Relaxed structures: Ga5Al2Sb7

One point defect at a time was put into Ga5Al2Sb7: Al vacancy; Li interstitial. The perfect cell has 28 atoms. Its lattice was held, and the atoms relaxed.

A neutral Al vacancy in Ga5Al2Sb7 (Imm2), 28-atom cell, spin-polarized, relaxed in r2SCAN:
27
Lattice="-4.3523 0 -6.1405 -4.3523 0 6.1405 -2.1762 15.2044 3.0703" pbc="T T T"
Sb -4.498 2.179 -4.495
Ga -6.529 10.833 -3.055
Ga -6.528 6.332 -3.033
Sb -6.528 0.353 -1.634
Sb -6.528 3.997 -1.643
Sb -6.525 13.063 -1.563
Sb -2.176 0.022 -1.51
Sb -6.528 8.606 -1.55
Ga -8.671 0.088 -0.006
Ga -4.386 0.098 -0.008
Ga -8.67 4.269 -0.004
Ga -4.387 4.255 -0.004
Ga -8.705 8.703 0.02
Ga -4.353 8.652 0.016
Al -4.352 13.055 -0.002
Al -8.705 13.211 0.02
Sb -8.7 6.484 1.52
Sb -4.358 6.456 1.522
Sb -4.353 10.844 1.529
Sb -8.705 10.93 1.52
Sb -4.204 2.177 1.646
Al -6.527 2.179 3.034
Ga -6.529 6.494 3.078
Ga -6.529 10.88 3.081
Sb -6.529 4.338 4.632
Sb -6.53 8.688 4.598
Sb -6.532 13.088 4.578

A neutral Al vacancy in Ga5Al2Sb7 (Imm2), 28-atom cell, spin-polarized, relaxed in PBEsol (doubtful):
27
Lattice="-4.3367 0 -6.116 -4.3367 0 6.116 -2.1683 15.16 3.058" pbc="T T T"
Sb -4.572 2.176 -4.391
Ga -6.502 6.261 -3.037
Ga -6.503 10.796 -3.042
Sb -6.503 0.472 -1.655
Sb -6.505 3.863 -1.685
Sb -6.506 8.551 -1.559
Sb -6.498 13.045 -1.568
Sb -2.167 0.047 -1.495
Ga -8.631 0.134 0
Ga -4.375 0.145 0
Ga -8.625 4.207 -0.008
Ga -4.384 4.192 -0.008
Ga -4.341 8.614 0.014
Ga -8.671 8.684 0.018
Al -4.338 13.029 0.008
Al -8.67 13.228 0.02
Sb -8.66 6.443 1.497
Sb -4.35 6.405 1.504
Sb -4.339 10.807 1.522
Sb -8.673 10.925 1.504
Sb -4.107 2.174 1.72
Al -6.506 2.175 2.982
Ga -6.506 6.464 3.069
Ga -6.508 10.861 3.07
Sb -6.505 4.306 4.62
Sb -6.508 8.664 4.578
Sb -6.512 13.079 4.555

A neutral Li interstitial in Ga5Al2Sb7 (Imm2), 28-atom cell, relaxed in r2SCAN:
29
Lattice="-4.3523 0 -6.1405 -4.3523 0 6.1405 -2.1762 15.2044 3.0703" pbc="T T T"
Sb -4.347 2.26 -4.551
Al -6.526 2.262 -3.026
Ga -6.511 6.576 -3.019
Sb -6.526 0.086 -1.486
Sb -6.527 4.428 -1.474
Sb -6.545 8.752 -1.488
Li -4.355 10.878 -1.521
Sb -6.528 13.114 -1.49
Sb -2.177 0.139 -1.428
Ga -8.701 4.42 0.044
Ga -4.356 4.404 0.044
Ga -8.68 0.098 0.055
Ga -4.375 0.094 0.059
Ga -4.356 8.645 0.076
Ga -8.703 8.742 0.077
Al -8.702 13.112 0.067
Al -4.355 13.221 0.09
Sb -4.355 10.929 1.521
Sb -4.357 2.252 1.597
Sb -4.354 6.532 1.632
Sb -8.702 6.574 1.59
Sb -8.702 10.922 1.584
Al -6.531 2.283 3.124
Ga -6.547 6.584 3.127
Ga -6.473 10.929 3.078
Ga -2.233 10.928 3.073
Sb -6.529 4.442 4.678
Sb -6.512 8.757 4.659
Sb -6.529 13.112 4.655

A neutral Li interstitial in Ga5Al2Sb7 (Imm2), 28-atom cell, relaxed in PBEsol:
29
Lattice="-4.3367 0 -6.116 -4.3367 0 6.116 -2.1683 15.16 3.058" pbc="T T T"
Sb -4.331 2.251 -4.535
Al -6.502 2.257 -3.014
Ga -6.485 6.563 -3.007
Sb -6.502 0.086 -1.48
Sb -6.504 4.42 -1.469
Sb -6.521 8.73 -1.482
Li -4.339 10.854 -1.511
Sb -6.503 13.071 -1.487
Sb -2.169 0.146 -1.413
Ga -8.668 4.403 0.043
Ga -4.341 4.389 0.043
Ga -8.646 0.093 0.057
Ga -4.363 0.089 0.062
Ga -4.34 8.612 0.073
Ga -8.671 8.714 0.076
Al -8.671 13.071 0.067
Al -4.34 13.19 0.092
Sb -4.34 10.893 1.505
Sb -4.342 2.243 1.59
Sb -4.339 6.506 1.629
Sb -8.671 6.551 1.582
Sb -8.671 10.886 1.581
Al -6.508 2.28 3.113
Ga -6.526 6.571 3.116
Ga -6.447 10.896 3.062
Ga -2.228 10.895 3.057
Sb -6.489 8.736 4.641
Sb -6.507 13.069 4.635
Sb -6.505 4.436 4.661
